Sc6AgAlC2 (P4/mmm)

This crystal was modelled from Sc6InAlC2 (P4/mmm; itself made from Sc3InC by substitution) by replacing In by Ag.

How was it computed?
Structure relaxed by PBEsol in the program VASP. Relaxed separately: the machine-learned potential PET-MAD-S 1.6.

Computing times, on virtual CPUs of a shared server
Method | k-points | One run
PBEsol (VASP) | 8×8×4 | 2.8 min on 2 CPUs
PET-MAD-S 1.6 | n/a | under 1 s on 1 CPU
One run is the wall time to compute the 10-atom cell from scratch, at fixed geometry with those k-points, plus any analysis of its bands, orbitals and charges, which differs between methods.

The formation energy's elemental references include diamond-cubic C.

Where are the atoms?
{"space_group": "P4/mmm (No. 123)", "abc_angstrom": [4.459, 4.459, 9.021], "angles": [90, 90, 90], "sites": [["C", "2h", 0.5, 0.5, 0.2504], ["Al", "1b", 0, 0, 0.5], ["Sc", "4i", 0, 0.5, 0.2531], ["Sc", "1c", 0.5, 0.5, 0], ["Sc", "1d", 0.5, 0.5, 0.5], ["Ag", "1a", 0, 0, 0]]}

What does the calculation predict?
Property | Method and value
Formation energy (eV/atom) | PBEsol gives −0.504, PET-MAD-S 1.6 gives −0.624
Volume per atom (Å³) | PBEsol gives 17.94, PET-MAD-S 1.6 gives 18.07
Bulk modulus (GPa) | PET-MAD-S 1.6 gives 99

It has no band gap in PBEsol.

What is known of its stability?
At 0 K, PET-MAD-S 1.6 finds no imaginary vibration in a supercell of 40 atoms.